Crystal record: La3Al2GaO9 (P-3m1)

This crystal was modelled from LaAlO3 (Pm-3m) by replacing 33.3% of the Al by Ga in an ordered pattern.

Method
PBE: plane-wave DFT (VASP), gave the structure
SevenNet-l3i5: machine-learned potential, relaxed for itself

Computing times, on virtual CPUs of a shared server
Method | k-points | One run
PBE (VASP) | 6×6×4 | 4.4 min on 1 CPU
SevenNet-l3i5 | n/a | 1.4 s on 1 CPU
One run is the wall time to compute the 15-atom cell from scratch, at fixed geometry with those k-points, plus any analysis of its bands, orbitals and charges, which differs between methods.

Properties
Property | Method and value
Band gap (eV) | PBE gives 3.44
Formation energy (eV/atom) | PBE gives −3.080, SevenNet-l3i5 gives −3.079
Volume per atom (Å³) | PBE gives 11.37, SevenNet-l3i5 gives 11.36
Bulk modulus (GPa) | SevenNet-l3i5 gives 189
Harmonic-mean electron mass (m_e) | PBE gives 0.601

In PBE the gap is indirect; the valence edge is mainly O p; the conduction edge is mainly La d. PBE+D3(BJ) in the program GPAW has no result, as it didn't converge within the allowed steps. The hybrid HSE06@PBE in the program GPAW has no result, as it didn't converge within the allowed steps.

Stability
At 0 K, SevenNet-l3i5 finds it unstable, with imaginary vibration at the zone centre (down to 71i cm⁻¹).

Structure
data_La3Al2GaO9
_symmetry_space_group_name_H-M 'P-3m1'
_symmetry_Int_Tables_number 164
_cell_length_a 5.436
_cell_length_b 5.436
_cell_length_c 6.661
_cell_angle_alpha 90
_cell_angle_beta 90
_cell_angle_gamma 120
loop_
_atom_site_label
_atom_site_fract_x
_atom_site_fract_y
_atom_site_fract_z
O1 0.34 0.17 0.1714
O2 0 0.5 0.5
Ga1 0 0 0
Al1 0.6667 0.3333 0.3377
La1 0.3333 0.6667 0.1663
La2 0 0 0.5

Al has 6 O at 1.90 to 1.91 Å; Ga has 6 O at 1.97 Å.